Relaxed structures: Hf2Ta3Nb2C7

The amount of B in Hf2Ta3Nb2C7 was varied, by putting it in place of one C atom (site 6 of 7) in cells of 28 and 14 atoms. In each cell the atoms and the lattice relaxed.

Hf2Ta3Nb2C7 (I4mm), relaxed in r2SCAN:
{"group": "I4mm", "cell": {"a": 3.193, "c": 31.596}, "sites": [["C", "2a", 0, 0, 0.0706], ["C", "2a", 0, 0, 0.2151], ["C", "2a", 0, 0, 0.3559], ["C", "2a", 0, 0, 0.5013], ["C", "2a", 0, 0, 0.6416], ["C", "2a", 0, 0, 0.7863], ["C", "2a", 0, 0, 0.9299], ["Hf", "2a", 0, 0, 0.4283], ["Hf", "2a", 0, 0, 0.7134], ["Nb", "2a", 0, 0, 0.1418], ["Nb", "2a", 0, 0, 0.8575], ["Ta", "2a", 0, 0, 0], ["Ta", "2a", 0, 0, 0.286], ["Ta", "2a", 0, 0, 0.5722]]}

Hf2Ta3Nb2C7 (I4mm), relaxed in HSE06:
{"group": "I4mm", "cell": {"a": 3.182, "c": 31.492}, "sites": [["C", "2a", 0, 0, 0.0707], ["C", "2a", 0, 0, 0.2151], ["C", "2a", 0, 0, 0.3559], ["C", "2a", 0, 0, 0.5013], ["C", "2a", 0, 0, 0.6416], ["C", "2a", 0, 0, 0.7864], ["C", "2a", 0, 0, 0.9298], ["Hf", "2a", 0, 0, 0.4282], ["Hf", "2a", 0, 0, 0.7134], ["Nb", "2a", 0, 0, 0.1417], ["Nb", "2a", 0, 0, 0.8574], ["Ta", "2a", 0, 0, 0.0001], ["Ta", "2a", 0, 0, 0.2861], ["Ta", "2a", 0, 0, 0.5724]]}

Hf2Ta3Nb2C7 (I4mm), relaxed in HISS:
{"group": "I4mm", "cell": {"a": 3.174, "c": 31.393}, "sites": [["C", "2a", 0, 0, 0.0706], ["C", "2a", 0, 0, 0.2151], ["C", "2a", 0, 0, 0.3558], ["C", "2a", 0, 0, 0.5013], ["C", "2a", 0, 0, 0.6416], ["C", "2a", 0, 0, 0.7865], ["C", "2a", 0, 0, 0.9299], ["Hf", "2a", 0, 0, 0.4282], ["Hf", "2a", 0, 0, 0.7134], ["Nb", "2a", 0, 0, 0.1416], ["Nb", "2a", 0, 0, 0.8574], ["Ta", "2a", 0, 0, 0.0001], ["Ta", "2a", 0, 0, 0.2861], ["Ta", "2a", 0, 0, 0.5724]]}

B substituting for C (site 6 of 7) in Hf2Ta3Nb2C7 (I4mm), 7.14% B, relaxed in r2SCAN:
28
Lattice="-3.2016 3.2016 0 -3.1952 -3.1952 0 1.5976 1.5976 15.8329" pbc="T T T"
Ta -3.198 0.003 0.009
C -3.198 0.003 2.227
B 0 0 2.245
Hf -1.598 -1.598 2.262
Hf -1.601 1.601 2.263
Nb -3.198 0.003 4.504
Nb 0 0 4.53
C -1.598 -1.598 4.574
C -1.601 1.601 4.575
Ta -1.598 -1.598 6.792
C -3.198 0.003 6.767
C 0 0 6.781
Ta -1.601 1.601 6.794
C -1.598 -1.598 9.024
C -1.601 1.601 9.022
Hf -3.198 0.003 9.08
Hf 0 0 9.082
Nb -1.598 -1.598 11.32
Nb -1.601 1.601 11.328
C -3.198 0.003 11.35
C 0 0 11.351
Ta -3.198 0.003 13.542
Ta 0 0 13.547
C -1.598 -1.598 13.574
C -1.601 1.601 13.593
Ta -1.598 -1.598 15.81
C -3.198 0.003 15.774
C 0 0 15.775

B substituting for C (site 6 of 7) in Hf2Ta3Nb2C7 (I4mm), 7.14% B, relaxed in PBEsol:
28
Lattice="-3.1818 3.1818 0 -3.1755 -3.1755 0 1.5877 1.5877 15.7302" pbc="T T T"
Ta -3.179 0.003 0.007
Hf -1.588 -1.588 2.247
C -3.179 0.003 2.222
B 0 0 2.235
Hf -1.591 1.591 2.248
C -1.588 -1.588 4.538
Nb -3.179 0.003 4.474
Nb 0 0 4.514
C -1.591 1.591 4.539
Ta -1.588 -1.588 6.748
C -3.179 0.003 6.723
C 0 0 6.737
Ta -1.591 1.591 6.752
C -1.588 -1.588 8.972
Hf -3.179 0.003 9.017
Hf 0 0 9.018
C -1.591 1.591 8.971
Nb -1.588 -1.588 11.244
Nb -1.591 1.591 11.249
C -3.179 0.003 11.272
C 0 0 11.274
C -1.588 -1.588 13.482
Ta -3.179 0.003 13.458
Ta 0 0 13.463
C -1.591 1.591 13.499
Ta -1.588 -1.588 15.695
C -3.179 0.003 15.677
C 0 0 15.678

B substituting for C (site 6 of 7) in Hf2Ta3Nb2C7 (I4mm), 7.14% B, relaxed in HSE06:
28
Lattice="-3.1907 3.1907 0 -3.1856 -3.1856 0 1.5928 1.5928 15.7823" pbc="T T T"
Ta -3.188 0.003 0.008
C -3.188 0.003 2.224
B 0 0 2.242
Hf -1.593 -1.593 2.258
Hf -1.595 1.595 2.258
Nb -3.188 0.003 4.491
Nb 0 0 4.519
C -1.593 -1.593 4.561
C -1.595 1.595 4.562
C -3.188 0.003 6.74
Ta -1.593 -1.593 6.768
C 0 0 6.755
Ta -1.595 1.595 6.771
C -1.593 -1.593 8.998
C -1.595 1.595 8.994
Hf -3.188 0.003 9.054
Hf 0 0 9.055
Nb -1.593 -1.593 11.285
C -3.188 0.003 11.314
C 0 0 11.315
Nb -1.595 1.595 11.294
C -1.593 -1.593 13.526
Ta -3.188 0.003 13.494
Ta 0 0 13.5
C -1.595 1.595 13.547
C -3.188 0.003 15.723
C 0 0 15.723
Ta -1.593 -1.593 15.757

B substituting for C (site 6 of 7) in Hf2Ta3Nb2C7 (I4mm), 14.3% B, relaxed in r2SCAN:
14
Lattice="0 -3.2033 0 -3.2033 0 0 1.6017 -1.6017 -15.8787" pbc="T T T"
Hf 0 -3.203 -13.61
B -1.602 -1.602 -13.624
C 0 -3.203 -11.276
Nb -1.602 -1.602 -11.34
Ta 0 -3.203 -9.063
C -1.602 -1.602 -9.076
C 0 -3.203 -6.826
Hf -1.602 -1.602 -6.772
Nb 0 -3.203 -4.536
C -1.602 -1.602 -4.495
C 0 -3.203 -2.27
Ta -1.602 -1.602 -2.291
C -1.602 -1.602 -0.078
Ta 0 -3.203 -0.013

B substituting for C (site 6 of 7) in Hf2Ta3Nb2C7 (I4mm), 14.3% B, relaxed in PBEsol:
14
Lattice="0 -3.1839 0 -3.1839 0 0 1.5919 -1.5919 -15.7716" pbc="T T T"
Hf 0 -3.184 -13.519
B -1.592 -1.592 -13.529
C 0 -3.184 -11.208
Nb -1.592 -1.592 -11.25
Ta 0 -3.184 -9.001
C -1.592 -1.592 -9.016
C 0 -3.184 -6.772
Hf -1.592 -1.592 -6.73
Nb 0 -3.184 -4.507
C -1.592 -1.592 -4.47
C 0 -3.184 -2.258
Ta -1.592 -1.592 -2.274
C -1.592 -1.592 -0.069
Ta 0 -3.184 -0.028

B substituting for C (site 6 of 7) in Hf2Ta3Nb2C7 (I4mm), 14.3% B, relaxed in HSE06:
14
Lattice="0 -3.1934 0 -3.1934 0 0 1.5967 -1.5967 -15.8281" pbc="T T T"
Hf 0 -3.193 -13.563
B -1.597 -1.597 -13.576
Nb -1.597 -1.597 -11.301
C 0 -3.193 -11.24
C -1.597 -1.597 -9.052
Ta 0 -3.193 -9.037
C 0 -3.193 -6.802
Hf -1.597 -1.597 -6.749
Nb 0 -3.193 -4.521
C -1.597 -1.597 -4.481
C 0 -3.193 -2.266
Ta -1.597 -1.597 -2.287
C -1.597 -1.597 -0.079
Ta 0 -3.193 -0.015

B substituting for C (site 6 of 7) in Hf2Ta3Nb2C7 (I4mm), 14.3% B, relaxed in HISS:
14
Lattice="0 -3.1851 0 -3.1851 0 0 1.5925 -1.5925 -15.7818" pbc="T T T"
Hf 0 -3.185 -13.523
B -1.593 -1.593 -13.536
Nb -1.593 -1.593 -11.271
C 0 -3.185 -11.204
Ta 0 -3.185 -9.011
C -1.593 -1.593 -9.026
C 0 -3.185 -6.784
Hf -1.593 -1.593 -6.73
Nb 0 -3.185 -4.507
C -1.593 -1.593 -4.466
C 0 -3.185 -2.259
Ta -1.593 -1.593 -2.281
C -1.593 -1.593 -0.081
Ta 0 -3.185 -0.011
